Relaxed structures: VFe2Al

In VFe2Al, every V atom was replaced by Nb or Mo. Each began in the structure of VFe2Al, and the atoms and the lattice relaxed within its symmetry.

VFe2Al (Fm-3m), relaxed in PBE (VASP):
{"group": "Fm-3m", "cell": {"a": 5.701}, "sites": [["Al", "4a", 0, 0, 0], ["Fe", "8c", 0.25, 0.25, 0.25], ["V", "4b", 0, 0, 0.5]]}

VFe2Al (Fm-3m), relaxed in revPBE (GPAW):
{"group": "Fm-3m", "cell": {"a": 5.748}, "sites": [["Al", "4a", 0, 0, 0], ["Fe", "8c", 0.25, 0.25, 0.25], ["V", "4b", 0, 0, 0.5]]}

NbFe2Al (Fm-3m), relaxed in PBE (VASP):
{"group": "Fm-3m", "cell": {"a": 5.909}, "sites": [["Al", "4a", 0, 0, 0], ["Fe", "8c", 0.25, 0.25, 0.25], ["Nb", "4b", 0, 0, 0.5]]}

MoFe2Al (Fm-3m), spin-polarized, not the ground state, relaxed in PBE (VASP):
{"group": "Fm-3m", "cell": {"a": 5.844}, "sites": [["Al", "4a", 0, 0, 0], ["Fe", "8c", 0.25, 0.25, 0.25], ["Mo", "4b", 0, 0, 0.5]]}

MoFe2Al (Fm-3m), spin-polarized, not the ground state, relaxed in revPBE (GPAW):
{"group": "Fm-3m", "cell": {"a": 5.882}, "sites": [["Al", "4a", 0, 0, 0], ["Fe", "8c", 0.25, 0.25, 0.25], ["Mo", "4b", 0, 0, 0.5]]}

NbFe2Al (Fm-3m), held on the lattice of VFe2Al, spin-polarized, relaxed in PBE (VASP):
{"group": "Fm-3m", "cell": {"a": 5.701}, "sites": [["Al", "4a", 0, 0, 0], ["Fe", "8c", 0.25, 0.25, 0.25], ["Nb", "4b", 0, 0, 0.5]]}

NbFe2Al (Fm-3m), held on the lattice of VFe2Al, spin-polarized, relaxed in r2SCAN (VASP):
{"group": "Fm-3m", "cell": {"a": 5.658}, "sites": [["Al", "4a", 0, 0, 0], ["Fe", "8c", 0.25, 0.25, 0.25], ["Nb", "4b", 0, 0, 0.5]]}
